Relaxed structures: SrH2

Films of SrH2 with (111) faces were cut to different thicknesses. Each has the bulk's composition, and bare surfaces. The in-plane lattice was held at the bulk's, and all atoms relaxed.

The (111) surface of SrH2 (Fm-3m), 6.8 Å film, relaxed in PBE (ABINIT):
6
Lattice="4.1471 0 0 -2.0736 3.5915 0 0 0 18.081" pbc="T T F"
H 0 0 6.548
Sr 0 2.394 7.372
H 2.074 1.197 8.241
H 0 2.394 9.84
Sr 2.074 1.197 10.709
H 0 0 11.533

The (111) surface of SrH2 (Fm-3m), 13.5 Å film, relaxed in PBE (ABINIT):
12
Lattice="4.1471 0 0 -2.0736 3.5915 0 0 0 24.8556" pbc="T T F"
H 0 0 6.546
Sr 0 2.394 7.371
H 2.074 1.197 8.227
H 0 2.394 9.872
Sr 2.074 1.197 10.732
H 0 0 11.578
H 2.074 1.197 13.278
Sr 0 0 14.124
H 0 2.394 14.983
H 0 0 16.629
Sr 0 2.394 17.484
H 2.074 1.197 18.31

The (111) surface of SrH2 (Fm-3m), 16.9 Å film, relaxed in PBE (ABINIT):
15
Lattice="4.1471 0 0 -2.0736 3.5915 0 0 0 28.243" pbc="T T F"
H 0 0 6.544
Sr 0 2.394 7.37
H 2.074 1.197 8.226
H 0 2.394 9.871
Sr 2.074 1.197 10.731
H 0 0 11.578
H 2.074 1.197 13.275
Sr 0 0 14.121
H 0 2.394 14.968
H 0 0 16.665
Sr 0 2.394 17.512
H 2.074 1.197 18.372
H 0 2.394 20.017
Sr 2.074 1.197 20.873
H 0 0 21.699
